Relaxed structures: Na2Au2TeSe

Hydrostatic pressure was applied to Na2Au2TeSe. The atoms and the lattice relaxed at each pressure.

Na2Au2TeSe (P4mm), at 0.5 GPa, relaxed in PBEsol:
{"group": "P4mm", "cell": {"a": 4.319, "c": 7.226}, "sites": [["Au", "2c", 0, 0.5, 0.4933], ["Na", "1a", 0, 0, 0.8324], ["Na", "1b", 0.5, 0.5, 0.1836], ["Se", "1a", 0, 0, 0.247], ["Te", "1b", 0.5, 0.5, 0.7504]]}

Na2Au2TeSe (P4mm), at 1 GPa, relaxed in PBEsol:
{"group": "P4mm", "cell": {"a": 4.3, "c": 7.205}, "sites": [["Au", "2c", 0, 0.5, 0.4932], ["Na", "1a", 0, 0, 0.8329], ["Na", "1b", 0.5, 0.5, 0.1831], ["Se", "1a", 0, 0, 0.2453], ["Te", "1b", 0.5, 0.5, 0.7522]]}

Na2Au2TeSe (P4mm), at 1.5 GPa, relaxed in PBEsol:
{"group": "P4mm", "cell": {"a": 4.281, "c": 7.186}, "sites": [["Au", "2c", 0, 0.5, 0.4932], ["Na", "1a", 0, 0, 0.8333], ["Na", "1b", 0.5, 0.5, 0.1826], ["Se", "1a", 0, 0, 0.2437], ["Te", "1b", 0.5, 0.5, 0.754]]}
